Relaxed structures: FePd

In FePd, every Pd atom was replaced by Co, Ni or Pt. Each began in the structure of FePd, and the atoms and the lattice relaxed within its symmetry.

FeNi (P4/mmm), held on the lattice of FePd, spin-polarized, relaxed in PBEsol (VASP):
{"group": "P4/mmm", "cell": {"a": 2.663, "c": 3.71}, "sites": [["Fe", "1a", 0, 0, 0], ["Ni", "1d", 0.5, 0.5, 0.5]]}
